Relaxed structures: Si4Ge3Sn

In Si4Ge3Sn, one Sn atom in 4 was replaced by Ga or Sb. All runs used one cell of 32 atoms, in which the atoms and the lattice relaxed.

Ga substituting for Sn in Si4Ge3Sn (P1), 1 in 4, relaxed in r2SCAN (VASP):
32
Lattice="-6.6289 -5.9258 -0.0072 -5.4333 1.9779 -6.844 1.1838 -7.8856 -6.8177" pbc="T T T"
Ge -6.111 -7.875 -12.976
Sn -5.416 -5.875 -11.485
Si -9.627 -7.888 -11.059
Si -2.879 -5.905 -11.027
Si -9.03 -9.841 -9.811
Si -2.386 -7.886 -9.787
Si -9.026 -5.935 -9.822
Si -6.73 -9.855 -9.28
Si -6.73 -5.927 -9.282
Si -6.083 -3.926 -8.194
Si -6.091 -11.822 -8.129
Si -6.088 -7.888 -8.127
Ge -10.322 -5.927 -7.751
Ge -3.699 -7.882 -7.729
Ge -3.707 -3.945 -7.739
Ge -3.105 -9.86 -6.387
Ge -3.039 -5.908 -6.406
Ge -9.704 -3.944 -6.433
Ge -3.035 -1.978 -6.416
Ge -7.283 -3.96 -6.155
Ge -7.249 -8.044 -6.063
Ge -0.622 -5.775 -6.053
Sn -6.602 -5.956 -4.66
Sn -6.593 -1.967 -4.655
Ga -6.579 -9.865 -4.599
Si -4.065 -5.919 -4.207
Si -4.055 -1.976 -4.216
Si -3.547 -3.949 -2.972
Si -1.224 -3.95 -2.558
Si -7.903 -5.921 -2.448
Si -0.641 -1.996 -1.345
Ge -4.885 -3.94 -0.923

Ga substituting for Sn in Si4Ge3Sn (P1), 1 in 4, relaxed in PBE (GPAW):
32
Lattice="-6.7028 -5.9808 -0.0089 -5.4956 1.9962 -6.9244 1.1968 -7.9604 -6.8979" pbc="T T T"
Ge -6.174 -7.947 -13.125
Sn -5.474 -5.925 -11.616
Si -9.718 -7.963 -11.179
Si -2.914 -5.961 -11.15
Si -9.123 -9.936 -9.929
Si -2.411 -7.962 -9.907
Si -9.119 -5.989 -9.941
Si -6.807 -9.949 -9.393
Si -6.807 -5.979 -9.396
Si -6.158 -3.963 -8.295
Si -6.165 -11.936 -8.238
Si -6.161 -7.962 -8.237
Ge -10.442 -5.98 -7.852
Ge -3.745 -7.959 -7.827
Ge -3.754 -3.982 -7.836
Ge -3.139 -9.954 -6.459
Ge -3.079 -5.966 -6.48
Ge -9.817 -3.981 -6.505
Ge -3.075 -1.995 -6.491
Ge -7.362 -3.999 -6.222
Ge -7.33 -8.12 -6.143
Ge -0.63 -5.827 -6.131
Sn -6.673 -6.017 -4.71
Sn -6.662 -1.985 -4.704
Ga -6.644 -9.957 -4.64
Si -4.112 -5.976 -4.251
Si -4.101 -1.994 -4.26
Si -3.588 -3.986 -3.01
Si -1.253 -3.986 -2.575
Si -7.996 -5.978 -2.483
Si -0.654 -2.012 -1.367
Ge -4.945 -3.976 -0.94

Sb substituting for Sn in Si4Ge3Sn (P1), 1 in 4, relaxed in r2SCAN (VASP):
32
Lattice="-6.6262 -5.9641 -0.0058 -5.4457 2.0083 -6.892 1.1998 -7.9531 -6.8602" pbc="T T T"
Ge -6.092 -7.936 -13.041
Sn -5.394 -5.963 -11.536
Si -9.468 -7.941 -11.111
Si -2.855 -5.96 -11.101
Si -9.019 -9.94 -9.86
Si -2.376 -7.945 -9.85
Si -9.031 -5.942 -9.864
Si -6.715 -9.926 -9.347
Si -6.73 -5.967 -9.343
Si -6.058 -11.906 -8.216
Si -6.066 -7.951 -8.218
Si -6.081 -3.978 -8.227
Ge -3.685 -7.94 -7.789
Ge -10.329 -5.946 -7.797
Ge -3.703 -3.967 -7.796
Ge -3.071 -9.935 -6.465
Ge -3.082 -5.946 -6.453
Ge -9.707 -3.955 -6.476
Ge -3.096 -1.983 -6.46
Ge -7.287 -7.895 -6.179
Ge -0.646 -6.006 -6.166
Ge -7.283 -3.96 -6.181
Sb -6.595 -9.93 -4.689
Sn -6.589 -5.931 -4.662
Sn -6.602 -1.973 -4.693
Si -4.05 -5.964 -4.224
Si -4.062 -1.979 -4.229
Si -3.575 -3.971 -2.998
Si -7.909 -5.953 -2.459
Si -1.281 -3.98 -2.435
Si -0.637 -1.977 -1.333
Ge -4.876 -3.977 -0.924

Sb substituting for Sn in Si4Ge3Sn (P1), 1 in 4, relaxed in PBE (GPAW):
32
Lattice="-6.6945 -6.0167 -0.0062 -5.5052 2.0294 -6.9655 1.2161 -8.028 -6.9335" pbc="T T T"
Ge -6.15 -8.008 -13.179
Sn -5.443 -6.018 -11.651
Si -9.569 -8.012 -11.223
Si -2.881 -6.016 -11.211
Si -9.109 -10.029 -9.968
Si -2.395 -8.019 -9.958
Si -9.124 -5.994 -9.971
Si -6.787 -10.014 -9.452
Si -6.805 -6.021 -9.446
Si -6.122 -12.012 -8.314
Si -6.132 -8.023 -8.315
Si -6.15 -4.013 -8.326
Ge -3.723 -8.012 -7.878
Ge -10.44 -5.997 -7.884
Ge -3.744 -4.003 -7.885
Ge -3.104 -10.026 -6.53
Ge -3.115 -6 -6.517
Ge -9.811 -3.988 -6.54
Ge -3.133 -2.001 -6.524
Ge -7.358 -7.961 -6.243
Ge -0.645 -6.066 -6.229
Ge -7.354 -3.994 -6.246
Sb -6.656 -10.019 -4.734
Sn -6.65 -5.981 -4.703
Sn -6.666 -1.988 -4.737
Si -4.089 -6.019 -4.261
Si -4.105 -1.997 -4.266
Si -3.607 -4.008 -3.033
Si -7.995 -6.003 -2.488
Si -1.295 -4.017 -2.468
Si -0.647 -1.994 -1.357
Ge -4.928 -4.012 -0.94
